Orthorhombic AlCoAg14 from first principles

This crystal was derived from NiCu7 (I4/mmm; itself made from Cu by substitution) by replacing Cu by Ag, then replacing 50% of the Ni by Co in an ordered pattern, then replacing Ni by Al.

Method
The geometry is from PBEsol (our DFT code, 420 eV cutoff) under symmetry constraints. Single-point runs followed with the hybrid HSE06 (our DFT code) and r2SCAN (VASP). Values from the machine-learned potential PET-OMat-S follow a separate relaxation.

Computing times, on virtual CPUs of a shared AMD EPYC server
Method | k-points | One run
PBEsol (our DFT code) | 5×6×6 | 97 s on 2 CPUs
r2SCAN (VASP) | 5×6×6 | not given
HSE06 (our DFT code) | 5×6×6 | 95 s on 16 CPUs
HSE12s (our DFT code) | 5×6×6 | 2.1 min on 16 CPUs
PET-OMat-S | n/a | under 1 s on 1 CPU
PBEsol+DMFT (w2dynamics) | 6×6×6 | not given
One run is the wall time to compute the 16-atom cell from scratch, at fixed geometry with those k-points, plus any analysis of its bands, orbitals and charges, which differs between methods. DMFT's k-points and times are for primitive cells, which can have fewer atoms, and one run covers its bands and all the iterations of its loop.

HSE06 tends to make a metal's bands too wide and its moments too large, so a GGA is often nearer to measurement. The density of states is a broadened average over interpolated bands, and can be 20% or more from the value at the Fermi level itself. The spins were started parallel, and another order may lie lower.

Structure
The crystal is orthorhombic, Cmmm (No. 65), with a = 5.682 Å, b = 16.029 Å, c = 5.688 Å. Its sites are Co 2b (0, 1/2, 0); Al 2d (0, 0, 1/2); Ag 4j (0, 0.2504, 1/2), 4i (0, 0.2495, 0), 16r (0.251, 0.1217, 0.249), 2a (0, 0, 0), 2c (0, 1/2, 1/2).

Stability
At 0 K, PET-OMat-S finds no imaginary vibration in a supercell of 64 atoms. In PBEsol it is unstable against its elements.

Properties
Property | Method and value
Formation energy (eV/atom) | PBEsol gives 0.065, PET-OMat-S gives 0.062
Spin moment per atom (μB) | PBEsol gives 0.11, HSE06 gives 0.13, r2SCAN gives 0.13
Volume per atom (Å³) | PBEsol gives 16.19, PET-OMat-S gives 17.24
Bulk modulus (GPa) | PET-OMat-S gives 93
Density of states within 0.4 eV of E_F (states/eV per atom) | PBEsol gives 0.45, HSE06 gives 0.23, r2SCAN gives 0.36

It has no band gap in PBEsol. It has none in HSE06 or HSE12s either. Dynamical mean-field theory (PBEsol+DMFT in w2dynamics; U = 7.3 eV and J = 0.88 eV on Co d) describes the paramagnet at 600 K. Such results depend on U and J. The paramagnet is a metal whose carriers scatter off the localised d electrons of Co, so no mass enhancement is given. It has unscreened d moments of up to 1.9 μB.